Relaxed structures: Sn6Ge3Si

Biaxial strain was applied to Sn6Ge3Si in the (0001) plane. Positive strain is tensile. Indices refer to the conventional cell of the ordered crystal (R3m). The atoms and the rest of the lattice relaxed, so that the only stress is the imposed one.

Sn6Ge3Si (R3m), -0.8% biaxial strain in the (0001) plane, relaxed in PBE (VASP):
{"group": "R3m", "cell": {"a": 4.398, "c": 55.008}, "sites": [["Ge", "3a", 0, 0, 0.1508], ["Ge", "3a", 0, 0, 0.3023], ["Ge", "3a", 0, 0, 0.4972], ["Si", "3a", 0, 0, 0.6998], ["Sn", "3a", 0, 0, 0.1019], ["Sn", "3a", 0, 0, 0.3513], ["Sn", "3a", 0, 0, 0.5461], ["Sn", "3a", 0, 0, 0.7474], ["Sn", "3a", 0, 0, 0.9006], ["Sn", "3a", 0, 0, 0.9528]]}

Sn6Ge3Si (R3m), +0.8% biaxial strain in the (0001) plane, relaxed in PBE (VASP):
{"group": "R3m", "cell": {"a": 4.469, "c": 54.513}, "sites": [["Ge", "3a", 0, 0, 0.1509], ["Ge", "3a", 0, 0, 0.302], ["Ge", "3a", 0, 0, 0.4971], ["Si", "3a", 0, 0, 0.6996], ["Sn", "3a", 0, 0, 0.1015], ["Sn", "3a", 0, 0, 0.3515], ["Sn", "3a", 0, 0, 0.5465], ["Sn", "3a", 0, 0, 0.7477], ["Sn", "3a", 0, 0, 0.9002], ["Sn", "3a", 0, 0, 0.9529]]}

Sn6Ge3Si (R3m), +1.6% biaxial strain in the (0001) plane, relaxed in PBE (VASP):
{"group": "R3m", "cell": {"a": 4.504, "c": 54.277}, "sites": [["Ge", "3a", 0, 0, 0.151], ["Ge", "3a", 0, 0, 0.3019], ["Ge", "3a", 0, 0, 0.497], ["Si", "3a", 0, 0, 0.6995], ["Sn", "3a", 0, 0, 0.1014], ["Sn", "3a", 0, 0, 0.3517], ["Sn", "3a", 0, 0, 0.5466], ["Sn", "3a", 0, 0, 0.7479], ["Sn", "3a", 0, 0, 0.9], ["Sn", "3a", 0, 0, 0.953]]}

Sn6Ge3Si (R3m), +1.6% biaxial strain in the (0001) plane, other dimensions held, relaxed in PBE (VASP):
{"group": "R3m", "cell": {"a": 4.504, "c": 54.755}, "sites": [["Ge", "3a", 0, 0, 0.1509], ["Ge", "3a", 0, 0, 0.302], ["Ge", "3a", 0, 0, 0.4971], ["Si", "3a", 0, 0, 0.6996], ["Sn", "3a", 0, 0, 0.1014], ["Sn", "3a", 0, 0, 0.3516], ["Sn", "3a", 0, 0, 0.5466], ["Sn", "3a", 0, 0, 0.7478], ["Sn", "3a", 0, 0, 0.9001], ["Sn", "3a", 0, 0, 0.9529]]}
